Mo4AlPt3 (Amm2)

Mo4AlPt3 was derived from Mo4IrPt3 (Amm2; itself made from MoPt by substitution) by replacing Ir by Al.

Method
The geometry is from r2SCAN (500 eV cutoff) under symmetry constraints. Values from the hybrid HSE06 follow a separate relaxation.

Computing times, on virtual CPUs of a shared AMD EPYC server
Method | k-points | One run
r2SCAN | 14×6×6 | 99 s on 1 CPU
r2SCAN+SOC | 14×6×6 | 2.4 min on 2 CPUs
HSE06 | 11×5×5 | 72 s on 6 CPUs
HSE03+SOC | 11×5×5 | 4.4 min on 16 CPUs
One run is the wall time to compute the 8-atom cell from scratch, at fixed geometry with those k-points, plus any analysis of its bands, orbitals and charges, which differs between methods.

The resistivity is only the part that phonons cause in a perfect, ordered crystal, by the Boltzmann equation with harmonic phonons and no thermal expansion. In tests, half of 74 compounds measured 1.1 to 2 times r2SCAN's value, or 1.2 to 2.1 times PBEsol's, in part from their defects. A quarter measured more, carbides often several times as much, and a few about a third less than was computed. Spin-orbit coupling is left out, and can matter with Pt: in tests with Ta, W, Re, Ir and Pt, leaving it out put the resistivity 4 to 36% low. The mean over directions is the inverse of the mean conductivity, and is near a polycrystal's value. HSE06 tends to make a metal's bands too wide and its moments too large, so a GGA is often nearer to measurement.

Structure
The crystal is orthorhombic (Amm2). Its primitive cell in fractional coordinates:
a, b, c = 2.733, 6.677, 6.677 Å; α, β, γ = 84.41°, 90°, 90°
Mo 0 0.7037 0.1986
Mo 0 0.8046 0.8046
Mo 0 0.1986 0.7037
Mo 0 0.2997 0.2997
Al 0.5 0.5464 0.5464
Pt 0.5 0.9438 0.4549
Pt 0.5 0.4549 0.9438
Pt 0.5 0.0481 0.0481

Properties
Formation energy (eV/atom): r2SCAN gives −0.317, HSE06 gives −0.334
Volume per atom (Å³): r2SCAN gives 15.16, HSE06 gives 14.96
Resistivity from phonons at 300 K (mean over directions), in μΩ cm: r2SCAN gives 44.0

It has no band gap in r2SCAN, and the states at the Fermi level are mainly Mo d and Pt d. It has none in HSE06 or HSE03+SOC either.

Stability
At 0 K, r2SCAN finds no imaginary vibration in a supercell of 160 atoms.